Relaxed structures: BP

In BP, one B atom in 27 was replaced by Zn or Hg. All runs used one cell of 54 atoms, in which the atoms and the lattice relaxed.

Zn substituting for B in BP (F-43m), 1 in 27, spin-polarized, relaxed in r2SCAN (VASP):
{"group": "F-43m", "cell": {"a": 13.694}, "sites": [["B", "16e", 0.1666, 0.1666, 0.3334], ["B", "16e", 0.1666, 0.1666, 0.6666], ["B", "24f", 0, 0, 0.3334], ["B", "48h", 0.0004, 0.1682, 0.1682], ["P", "4d", 0.25, 0.25, 0.75], ["P", "16e", 0.0833, 0.0833, 0.4167], ["P", "16e", 0.0916, 0.0916, 0.0916], ["P", "24g", 0.0828, 0.25, 0.25], ["P", "48h", 0.0831, 0.0831, 0.75], ["Zn", "4a", 0, 0, 0]]}

Zn substituting for B in BP (F-43m), 1 in 27, spin-polarized, relaxed in PBEsol (VASP):
{"group": "F-43m", "cell": {"a": 13.658}, "sites": [["B", "16e", 0.1666, 0.1666, 0.3334], ["B", "16e", 0.1666, 0.1666, 0.6666], ["B", "24f", 0, 0, 0.3334], ["B", "48h", 0.0003, 0.1682, 0.1682], ["P", "4d", 0.25, 0.25, 0.75], ["P", "16e", 0.0833, 0.0833, 0.4167], ["P", "16e", 0.0918, 0.0918, 0.0918], ["P", "24g", 0.0829, 0.25, 0.25], ["P", "48h", 0.0832, 0.0832, 0.75], ["Zn", "4a", 0, 0, 0]]}

Hg substituting for B in BP (F-43m), 1 in 27, spin-polarized, relaxed in r2SCAN (VASP):
{"group": "F-43m", "cell": {"a": 13.751}, "sites": [["B", "16e", 0.1665, 0.1665, 0.3335], ["B", "16e", 0.1666, 0.1666, 0.6666], ["B", "24f", 0, 0, 0.3335], ["B", "48h", 0.0004, 0.1689, 0.1689], ["Hg", "4a", 0, 0, 0], ["P", "4d", 0.25, 0.25, 0.75], ["P", "16e", 0.0833, 0.0833, 0.4167], ["P", "16e", 0.0968, 0.0968, 0.0968], ["P", "24g", 0.0825, 0.25, 0.25], ["P", "48h", 0.0831, 0.0831, 0.75]]}

Hg substituting for B in BP (F-43m), 1 in 27, spin-polarized, relaxed in PBEsol (VASP):
{"group": "F-43m", "cell": {"a": 13.711}, "sites": [["B", "16e", 0.1665, 0.1665, 0.3335], ["B", "16e", 0.1666, 0.1666, 0.6666], ["B", "24f", 0, 0, 0.3335], ["B", "48h", 0.0001, 0.1689, 0.1689], ["Hg", "4a", 0, 0, 0], ["P", "4d", 0.25, 0.25, 0.75], ["P", "16e", 0.0833, 0.0833, 0.4167], ["P", "16e", 0.0972, 0.0972, 0.0972], ["P", "24g", 0.0825, 0.25, 0.25], ["P", "48h", 0.0831, 0.0831, 0.75]]}
